ZnCd5S2Te4 (P3m1)

ZnCd5S2Te4 was derived from MgCd5S2Te4 (P3m1; itself made from CdTe by substitution) by replacing Mg by Zn.

How was it computed?
Structure relaxed by r2SCAN in our DFT code. Also run on that structure: the hybrid HSE06 (VASP).

Computing times, on virtual CPUs of a shared AMD EPYC server
Method | k-points | One run
r2SCAN (our DFT code) | 6×6×1 | 73 s on 1 CPU
B1WC (VASP) | 4×4×1 | not given
HSE06 (VASP) | 4×4×1 | not given
One run is the wall time to compute the 12-atom cell from scratch, at fixed geometry with those k-points, plus any analysis of its bands, orbitals and charges, which differs between methods.

Spin-orbit coupling is left out of the properties listed below, though the crystal holds Te. The formation energy's elemental references include the S8 molecule. For the thermal conductivity, force constants were fitted to randomly displaced supercells, with k-meshes of their own, for the phonons' Boltzmann equation with three-phonon, four-phonon and isotope scattering. The crystal is perfect, ordered and at its 0 K volume, and conduction and scattering by electrons are left out. With r2SCAN or PBEsol, half of about 90 measured crystals came within a fifth and nine in ten within a factor of 2, not counting the softest and most anharmonic, for which no value is given. A random alloy can conduct several times less than an ordered one, and tens of times less if its masses differ widely. A learned potential lacks long-range dipole forces, and is typically 10 to 25% from DFT.

Where are the atoms?
data_ZnCd5S2Te4
_symmetry_space_group_name_H-M 'P3m1'
_symmetry_Int_Tables_number 156
_cell_length_a 4.42
_cell_length_b 4.42
_cell_length_c 21.763
_cell_angle_alpha 90
_cell_angle_beta 90
_cell_angle_gamma 120
loop_
_atom_site_label
_atom_site_fract_x
_atom_site_fract_y
_atom_site_fract_z
Zn1 0.3333 0.6667 0.344
S1 0.3333 0.6667 0.4514
S2 0.6667 0.3333 0.9617
Cd1 0.3333 0.6667 0.9928
Cd2 0.6667 0.3333 0.1746
Cd3 0.6667 0.3333 0.4824
Cd4 0.3333 0.6667 0.6641
Cd5 0.6667 0.3333 0.845
Te1 0.3333 0.6667 0.1232
Te2 0.6667 0.3333 0.3044
Te3 0.6667 0.3333 0.6129
Te4 0.3333 0.6667 0.7936

What does the calculation predict?
Property | r2SCAN | HSE06
Band gap (eV) | 0.65 | 1.06
Formation energy (eV/atom) | −0.616 | n/a
Volume per atom (Å³) | 30.69 | n/a
Mean lattice thermal conductivity at 300 K (W/(m K)) | 3.28 | n/a

In r2SCAN the gap is direct; the valence edge is mainly Te p. Local-orbital PBEsol in the program CP2K disagrees on the band gap, giving 0.08 eV. PBEsol+D3(BJ) in the program VASP disagrees on the band gap, giving 0.11 eV.

What is known of its stability?
At 0 K, r2SCAN finds no imaginary vibration at the zone centre.